Relaxed structures: Ba2As

The outermost plane of Ba on both faces of a (100) film of Ba2As was replaced by Ca, Sr or La. The film has 24 atoms in its cell. They relaxed, at the in-plane lattice that an earlier step gave it.

A (100) film of Ba2As, about 10 Å thick, relaxed in PBEsol:
24
Lattice="4.9035 0 0 0 17.7966 0 0 0 20.3543" pbc="T T F"
Ba 0 8.898 5.594
Ba 2.452 5.186 6.404
Ba 2.452 12.611 6.404
Ba 0 0 6.624
As 2.452 2.223 7.488
As 2.452 15.573 7.488
As 0 6.526 8.098
As 0 11.271 8.098
Ba 2.452 8.898 8.153
Ba 0 3.229 9.351
Ba 0 14.567 9.351
Ba 2.452 0 9.776
Ba 0 8.898 10.578
Ba 2.452 5.669 11.003
Ba 2.452 12.128 11.003
Ba 0 0 12.202
As 2.452 2.373 12.257
As 2.452 15.424 12.257
As 0 6.675 12.866
As 0 11.122 12.866
Ba 2.452 8.898 13.73
Ba 0 3.712 13.95
Ba 0 14.084 13.95
Ba 2.452 0 14.76

A (100) film of Ba2As, about 10 Å thick, with Ca for the outermost Ba, relaxed in PBEsol:
24
Lattice="4.9035 0 0 0 17.7966 0 0 0 22.1534" pbc="T T F"
Ca 0 8.898 6.813
Ba 2.452 5.353 7.291
Ba 2.452 12.444 7.291
Ba 0 0 7.391
As 2.452 2.288 8.22
As 2.452 15.509 8.22
As 0 6.579 9.074
As 0 11.218 9.074
Ba 2.452 8.898 9.324
Ba 0 3.264 10.107
Ba 0 14.533 10.107
Ba 2.452 0 10.453
Ba 0 8.898 11.701
Ba 2.452 5.635 12.046
Ba 2.452 12.162 12.046
Ba 0 0 12.83
As 2.452 2.319 13.08
As 2.452 15.477 13.08
As 0 6.611 13.933
As 0 11.186 13.933
Ba 2.452 8.898 14.762
Ba 0 3.545 14.862
Ba 0 14.251 14.862
Ca 2.452 0 15.34

A (100) film of Ba2As, about 10 Å thick, with Sr for the outermost Ba, relaxed in PBEsol:
24
Lattice="4.9035 0 0 0 17.7966 0 0 0 22.1534" pbc="T T F"
Sr 0 8.898 6.475
Ba 2.452 5.269 7.305
Ba 2.452 12.527 7.305
Ba 0 0 7.447
As 2.452 2.252 8.29
As 2.452 15.544 8.29
As 0 6.537 9.065
As 0 11.26 9.065
Ba 2.452 8.898 9.187
Ba 0 3.244 10.178
Ba 0 14.552 10.178
Ba 2.452 0 10.549
Ba 0 8.898 11.605
Ba 2.452 5.654 11.976
Ba 2.452 12.143 11.976
Ba 0 0 12.967
As 2.452 2.361 13.088
As 2.452 15.435 13.088
As 0 6.646 13.864
As 0 11.151 13.864
Ba 2.452 8.898 14.706
Ba 0 3.629 14.848
Ba 0 14.168 14.848
Sr 2.452 0 15.679

A (100) film of Ba2As, about 10 Å thick, with La for the outermost Ba, relaxed in PBEsol:
24
Lattice="4.9035 0 0 0 17.7966 0 0 0 22.1534" pbc="T T F"
La 0 8.898 7.186
Ba 2.452 5.309 7.285
Ba 2.452 12.488 7.285
Ba 0 0 7.38
As 2.452 2.254 8.25
As 2.452 15.543 8.25
As 0 6.543 9.07
As 0 11.254 9.07
Ba 2.452 8.898 9.158
Ba 0 3.239 10.116
Ba 0 14.557 10.116
Ba 2.452 0 10.505
Ba 0 8.898 11.648
Ba 2.452 5.659 12.037
Ba 2.452 12.138 12.037
Ba 0 0 12.995
As 2.452 2.355 13.084
As 2.452 15.441 13.084
As 0 6.644 13.904
As 0 11.152 13.904
Ba 2.452 8.898 14.774
Ba 0 3.59 14.869
Ba 0 14.207 14.869
La 2.452 0 14.968
